Relaxed structures: VNi2Zn

In VNi2Zn, every Ni atom was replaced by Co or Pd. Each began in the structure of VNi2Zn, and the atoms and the lattice relaxed within its symmetry.

VNi2Zn (P4/mmm), relaxed in WC (Quantum ESPRESSO):
{"group": "P4/mmm", "cell": {"a": 2.555, "c": 7.032}, "sites": [["Ni", "2h", 0.5, 0.5, 0.25], ["V", "1a", 0, 0, 0], ["Zn", "1b", 0, 0, 0.5]]}

VNi2Zn (P4/mmm), relaxed in r2SCAN-L (VASP):
{"group": "P4/mmm", "cell": {"a": 2.58, "c": 7.092}, "sites": [["Ni", "2h", 0.5, 0.5, 0.2502], ["V", "1a", 0, 0, 0], ["Zn", "1b", 0, 0, 0.5]]}

VNi2Zn (P4/mmm), relaxed in HSE06 (our DFT code):
{"group": "P4/mmm", "cell": {"a": 2.558, "c": 7.1}, "sites": [["Ni", "2h", 0.5, 0.5, 0.2504], ["V", "1a", 0, 0, 0], ["Zn", "1b", 0, 0, 0.5]]}

VNi2Zn (P4/mmm), relaxed in LDA (SIESTA):
{"group": "P4/mmm", "cell": {"a": 2.535, "c": 6.87}, "sites": [["Ni", "2h", 0.5, 0.5, 0.2516], ["V", "1a", 0, 0, 0], ["Zn", "1b", 0, 0, 0.5]]}

VCo2Zn (P4/mmm), relaxed in PBEsol (our DFT code):
{"group": "P4/mmm", "cell": {"a": 2.88, "c": 5.467}, "sites": [["Co", "2h", 0.5, 0.5, 0.237], ["V", "1a", 0, 0, 0], ["Zn", "1b", 0, 0, 0.5]]}

VCo2Zn (P4/mmm), relaxed in WC (Quantum ESPRESSO):
{"group": "P4/mmm", "cell": {"a": 2.881, "c": 5.465}, "sites": [["Co", "2h", 0.5, 0.5, 0.2369], ["V", "1a", 0, 0, 0], ["Zn", "1b", 0, 0, 0.5]]}

VCo2Zn (P4/mmm), relaxed in r2SCAN-L (VASP):
{"group": "P4/mmm", "cell": {"a": 2.903, "c": 5.526}, "sites": [["Co", "2h", 0.5, 0.5, 0.2361], ["V", "1a", 0, 0, 0], ["Zn", "1b", 0, 0, 0.5]]}

VCo2Zn (P4/mmm), relaxed in HSE06 (our DFT code):
{"group": "P4/mmm", "cell": {"a": 2.874, "c": 5.544}, "sites": [["Co", "2h", 0.5, 0.5, 0.2297], ["V", "1a", 0, 0, 0], ["Zn", "1b", 0, 0, 0.5]]}

VPd2Zn (P4/mmm), relaxed in WC (Quantum ESPRESSO):
{"group": "P4/mmm", "cell": {"a": 2.736, "c": 7.346}, "sites": [["Pd", "2h", 0.5, 0.5, 0.2507], ["V", "1a", 0, 0, 0], ["Zn", "1b", 0, 0, 0.5]]}

VPd2Zn (P4/mmm), relaxed in r2SCAN-L (VASP):
{"group": "P4/mmm", "cell": {"a": 2.764, "c": 7.441}, "sites": [["Pd", "2h", 0.5, 0.5, 0.2508], ["V", "1a", 0, 0, 0], ["Zn", "1b", 0, 0, 0.5]]}

VPd2Zn (P4/mmm), relaxed in LDA (SIESTA):
{"group": "P4/mmm", "cell": {"a": 2.7, "c": 7.278}, "sites": [["Pd", "2h", 0.5, 0.5, 0.2509], ["V", "1a", 0, 0, 0], ["Zn", "1b", 0, 0, 0.5]]}

VPd2Zn (P4/mmm), held on the lattice of VNi2Zn, relaxed in r2SCAN (our DFT code):
{"group": "P4/mmm", "cell": {"a": 2.564, "c": 7.044}, "sites": [["Pd", "2h", 0.5, 0.5, 0.2547], ["V", "1a", 0, 0, 0], ["Zn", "1b", 0, 0, 0.5]]}

VPd2Zn (P4/mmm), held on the lattice of VNi2Zn, relaxed in PBEsol (our DFT code):
{"group": "P4/mmm", "cell": {"a": 2.554, "c": 7.028}, "sites": [["Pd", "2h", 0.5, 0.5, 0.2536], ["V", "1a", 0, 0, 0], ["Zn", "1b", 0, 0, 0.5]]}

VPd2Zn (P4/mmm), held on the lattice of VNi2Zn, relaxed in WC (Quantum ESPRESSO):
{"group": "P4/mmm", "cell": {"a": 2.555, "c": 7.032}, "sites": [["Pd", "2h", 0.5, 0.5, 0.2536], ["V", "1a", 0, 0, 0], ["Zn", "1b", 0, 0, 0.5]]}

VPd2Zn (P4/mmm), held on the lattice of VNi2Zn, relaxed in r2SCAN-L (VASP):
{"group": "P4/mmm", "cell": {"a": 2.58, "c": 7.091}, "sites": [["Pd", "2h", 0.5, 0.5, 0.254], ["V", "1a", 0, 0, 0], ["Zn", "1b", 0, 0, 0.5]]}

VPd2Zn (P4/mmm), held on the lattice of VNi2Zn, relaxed in HSE06 (our DFT code):
{"group": "P4/mmm", "cell": {"a": 2.559, "c": 7.099}, "sites": [["Pd", "2h", 0.5, 0.5, 0.2539], ["V", "1a", 0, 0, 0], ["Zn", "1b", 0, 0, 0.5]]}
